Relaxed structures: TiV5

In TiV5, a fraction x of the Ti atoms was replaced by Hf. Every composition used one cell of 12 atoms with 2 of these sites, and the atoms and the lattice relaxed.

TiV5 (P2/m), relaxed in PBEsol (our DFT code):
{"group": "P2/m", "cell": {"a": 4.315, "b": 2.986, "c": 6.648, "beta": 108.87}, "sites": [["Ti", "1a", 0, 0, 0], ["V", "1e", 0.5, 0.5, 0], ["V", "2m", 0.334, 0, 0.6681], ["V", "2n", 0.1772, 0.5, 0.3543]]}

TiV5 (P2/m), relaxed in SOGGA (VASP):
{"group": "P2/m", "cell": {"a": 4.299, "b": 2.984, "c": 6.65, "beta": 108.78}, "sites": [["Ti", "1a", 0, 0, 0], ["V", "1e", 0.5, 0.5, 0], ["V", "2m", 0.3341, 0, 0.6684], ["V", "2n", 0.1767, 0.5, 0.3533]]}

TiV5 (P2/m), relaxed in HSE06 (our DFT code):
{"group": "P2/m", "cell": {"a": 4.43, "b": 2.999, "c": 6.587, "beta": 109.59}, "sites": [["Ti", "1a", 0, 0, 0], ["V", "1e", 0.5, 0.5, 0], ["V", "2m", 0.3367, 0, 0.6719], ["V", "2n", 0.1819, 0.5, 0.3657]]}

TiV5 (P2/m), relaxed in HISS (our DFT code) (doubtful: it relaxed to a cell whose proportions differ from the given one's by over 8%):
{"group": "P2/m", "cell": {"a": 4.523, "b": 3.013, "c": 6.415, "beta": 110.55}, "sites": [["Ti", "1a", 0, 0, 0], ["V", "1e", 0.5, 0.5, 0], ["V", "2m", 0.3367, 0, 0.6706], ["V", "2n", 0.1799, 0.5, 0.3628]]}

HfTiV10 (C2/m), relaxed in SOGGA (VASP):
{"group": "C2/m", "cell": {"a": 8.733, "b": 6.027, "c": 6.69, "beta": 109.02}, "sites": [["Hf", "2a", 0, 0, 0], ["Ti", "2b", 0, 0.5, 0], ["V", "4e", 0.25, 0.25, 0], ["V", "4i", 0.1653, 0.5, 0.6666], ["V", "4i", 0.1681, 0, 0.6663], ["V", "8j", 0.0898, 0.2554, 0.3596]]}

HfTiV10 (C2/m), relaxed in r2SCAN (our DFT code):
{"group": "C2/m", "cell": {"a": 8.871, "b": 6.104, "c": 6.721, "beta": 109.35}, "sites": [["Hf", "2a", 0, 0, 0], ["Ti", "2b", 0, 0.5, 0], ["V", "4e", 0.25, 0.25, 0], ["V", "4i", 0.1654, 0.5, 0.6674], ["V", "4i", 0.1685, 0, 0.6679], ["V", "8j", 0.0907, 0.2565, 0.3632]]}

HfTiV10 (C2/m), relaxed in HSE06 (our DFT code):
{"group": "C2/m", "cell": {"a": 9.018, "b": 6.078, "c": 6.633, "beta": 110.14}, "sites": [["Hf", "2a", 0, 0, 0], ["Ti", "2b", 0, 0.5, 0], ["V", "4e", 0.25, 0.25, 0], ["V", "4i", 0.1629, 0.5, 0.6676], ["V", "4i", 0.1698, 0, 0.673], ["V", "8j", 0.094, 0.2637, 0.3698]]}

HfTiV10 (C2/m), relaxed in HISS (our DFT code):
{"group": "C2/m", "cell": {"a": 9.057, "b": 6.083, "c": 6.608, "beta": 110.43}, "sites": [["Hf", "2a", 0, 0, 0], ["Ti", "2b", 0, 0.5, 0], ["V", "4e", 0.25, 0.25, 0], ["V", "4i", 0.1617, 0.5, 0.6704], ["V", "4i", 0.1716, 0, 0.6774], ["V", "8j", 0.0955, 0.2697, 0.3711]]}

HfV5 (P2/m), relaxed in PBEsol (our DFT code):
{"group": "P2/m", "cell": {"a": 4.453, "b": 3.049, "c": 6.718, "beta": 109.33}, "sites": [["Hf", "1a", 0, 0, 0], ["V", "1e", 0.5, 0.5, 0], ["V", "2m", 0.3322, 0, 0.6642], ["V", "2n", 0.1836, 0.5, 0.3673]]}

HfV5 (P2/m), relaxed in SOGGA (VASP):
{"group": "P2/m", "cell": {"a": 4.42, "b": 3.047, "c": 6.735, "beta": 109.14}, "sites": [["Hf", "1a", 0, 0, 0], ["V", "1e", 0.5, 0.5, 0], ["V", "2m", 0.3325, 0, 0.6646], ["V", "2n", 0.1827, 0.5, 0.3657]]}

HfV5 (P2/m), relaxed in r2SCAN (our DFT code):
{"group": "P2/m", "cell": {"a": 4.498, "b": 3.082, "c": 6.761, "beta": 109.37}, "sites": [["Hf", "1a", 0, 0, 0], ["V", "1e", 0.5, 0.5, 0], ["V", "2m", 0.3326, 0, 0.6655], ["V", "2n", 0.185, 0.5, 0.3694]]}
